Bi4SeS (P-3m1)

The starting structure is that of Bi2Se (P-3m1), with 1/2 of the Se replaced by S in one ordered arrangement.

Structure relaxed by rev-vdW-DF2 in the program Quantum ESPRESSO.

Computing times, on virtual CPUs of a shared server
Method | k-points | One run
rev-vdW-DF2 (Quantum ESPRESSO) | 8×8×1 | 2.2 min on 8 CPUs
r2SCAN+rVV10 (VASP) | 8×8×1 | not given
One run is the wall time to compute the 12-atom cell from scratch, at fixed geometry with those k-points, plus any analysis of its bands, orbitals and charges, which differs between methods.

The density of states is a broadened average over interpolated bands, and can be 20% or more from the value at the Fermi level itself. The formation energy's elemental references include the S8 molecule.

data_Bi4SeS
_symmetry_space_group_name_H-M 'P-3m1'
_symmetry_Int_Tables_number 164
_cell_length_a 4.173
_cell_length_b 4.173
_cell_length_c 23.937
_cell_angle_alpha 90
_cell_angle_beta 90
_cell_angle_gamma 120
loop_
_atom_site_label
_atom_site_fract_x
_atom_site_fract_y
_atom_site_fract_z
S1 0 0 0.3645
Se1 0.3333 0.6667 0.2271
Bi1 0.3333 0.6667 0.4593
Bi2 0.6667 0.3333 0.3007
Bi3 0.6667 0.3333 0.0539
Bi4 0 0 0.134

Method | Formation energy (eV/atom) | Volume per atom (Å³) | Density of states within 0.4 eV of E_F (states/eV per atom)
rev-vdW-DF2 | −0.186 | 30.08 | 0.42

It has no band gap in rev-vdW-DF2, and the states at the Fermi level are mainly Bi p.